Computed properties of Zr2RuSi2 (P4/mbm)

The starting structure is a calculated one from the Alexandria database (agm003019300).

Structure relaxed by r2SCAN in our DFT code. Relaxed separately: PBEsol (our DFT code).

Computing times, on virtual CPUs of a shared AMD EPYC server
Method | k-points | One run
r2SCAN (our DFT code) | 5×5×7 | 21 s on 1 CPU
PBEsol (our DFT code) | 5×5×7 | 21 s on 1 CPU
rSCAN (VASP) | 5×5×7 | not given
mBEEF (VASP) | 5×5×7 | not given
HSE06 (our DFT code) | 5×5×7 | 57 s on 4 CPUs
PBEsol+DMFT (w2dynamics) | 8×6×6 | not given
One run is the wall time to compute the 10-atom cell from scratch, at fixed geometry with those k-points, plus any analysis of its bands, orbitals and charges, which differs between methods. DMFT's k-points and times are for primitive cells, which can have fewer atoms, and one run covers its bands and all the iterations of its loop.

The resistivity is only the part that phonons cause in a perfect, ordered crystal, by the Boltzmann equation with harmonic phonons and no thermal expansion. In tests, half of 74 compounds measured 1.1 to 2 times r2SCAN's value, or 1.2 to 2.1 times PBEsol's, in part from their defects. A quarter measured more, carbides often several times as much, and a few about a third less than was computed. The mean over directions is the inverse of the mean conductivity, and is near a polycrystal's value.

Property | r2SCAN | PBEsol
Formation energy (eV/atom) | −0.968 | −0.972
Volume per atom (Å³) | 16.65 | 16.33
Resistivity from phonons at 300 K (mean over directions), in μΩ cm | 54.1 | 47.5
Bulk modulus (GPa) | n/a | 181

It has no band gap in r2SCAN, and the states at the Fermi level are mainly Zr d and Ru d. It has none in HSE06 either. Dynamical mean-field theory (PBEsol+DMFT in w2dynamics; U = 4.7 eV and J = 0.62 eV on Ru d) describes the paramagnet at 600 K. Such results depend on U and J. The paramagnet is a Fermi liquid. It has a mass enhancement of 1.0 and no large unscreened d moment.

At 0 K, r2SCAN finds no imaginary vibration in a supercell of 120 atoms.

The crystal is tetragonal (P4/mbm). Its primitive cell in extended XYZ format, in Å:
10
Lattice="6.3341 0 0 0 6.3341 0 0 0 4.1499" pbc="T T T"
Si 2.308 5.475 2.075
Si 4.026 0.859 2.075
Si 0.859 2.308 2.075
Si 5.475 4.026 2.075
Zr 1.098 4.265 0
Zr 5.236 2.069 0
Zr 2.069 1.098 0
Zr 4.265 5.236 0
Ru 0 0 2.075
Ru 3.167 3.167 2.075